Relaxed structures: AuAl

The outermost plane of Al on both faces of a (001) film of AuAl was replaced by Ge, Cd or Sn. The film has 16 atoms in its cell. They relaxed, at the in-plane lattice that an earlier step gave it.

A (001) film of AuAl, about 12 Å thick, relaxed in PBEsol (VASP):
16
Lattice="6.1817 0 0 0 3.5265 0 0 0 24.6282" pbc="T T F"
Al 4.869 2.645 6.862
Au 3.03 0.882 7.245
Au 0.136 0.882 8.013
Al 1.966 2.645 8.725
Al 4.24 0.882 9.631
Au 6.119 2.645 10.385
Au 3.025 2.645 11.123
Al 1.118 0.882 11.857
Al 5.064 2.645 12.771
Au 3.156 0.882 13.505
Au 0.063 0.882 14.244
Al 1.942 2.645 14.997
Al 4.216 0.882 15.903
Au 6.046 2.645 16.615
Au 3.152 2.645 17.383
Al 1.312 0.882 17.766

A (001) film of AuAl, about 12 Å thick, with Ge for the outermost Al, relaxed in PBEsol (VASP):
16
Lattice="6.1817 0 0 0 3.5265 0 0 0 24.0069" pbc="T T F"
Ge 4.971 2.645 6.266
Au 3.093 0.882 7.03
Au 0.082 0.882 7.74
Al 1.921 2.645 8.399
Al 4.221 0.882 9.335
Au 6.101 2.645 10.088
Au 3.018 2.645 10.807
Al 1.129 0.882 11.538
Al 5.052 2.645 12.469
Au 3.164 0.882 13.2
Au 0.081 0.882 13.919
Al 1.96 2.645 14.672
Al 4.261 0.882 15.608
Au 6.1 2.645 16.267
Au 3.089 2.645 16.976
Ge 1.211 0.882 17.741

A (001) film of AuAl, about 12 Å thick, with Cd for the outermost Al, relaxed in PBEsol (VASP):
16
Lattice="6.1817 0 0 0 3.5265 0 0 0 24.0069" pbc="T T F"
Cd 5.065 2.645 6.103
Au 3.13 0.882 7.023
Au 0.211 0.882 7.782
Al 1.993 2.645 8.398
Al 4.263 0.882 9.331
Au 6.133 2.645 10.077
Au 3.025 2.645 10.808
Al 1.126 0.882 11.559
Al 5.056 2.645 12.448
Au 3.157 0.882 13.199
Au 0.048 0.882 13.93
Al 1.919 2.645 14.676
Al 4.189 0.882 15.608
Au 5.971 2.645 16.225
Au 3.052 2.645 16.984
Cd 1.117 0.882 17.904

A (001) film of AuAl, about 12 Å thick, with Sn for the outermost Al, relaxed in PBEsol (VASP):
16
Lattice="6.1817 0 0 0 3.5265 0 0 0 24.0069" pbc="T T F"
Sn 4.914 2.645 6.014
Au 2.916 0.882 7.013
Au 0.058 0.882 7.764
Al 1.857 2.645 8.473
Al 4.15 0.882 9.266
Au 6 2.645 10.107
Au 3.038 2.645 10.815
Al 1.128 0.882 11.481
Al 5.054 2.645 12.526
Au 3.144 0.882 13.192
Au 0.182 0.882 13.9
Al 2.032 2.645 14.741
Al 4.325 0.882 15.534
Au 6.124 2.645 16.243
Au 3.266 2.645 16.994
Sn 1.268 0.882 17.993
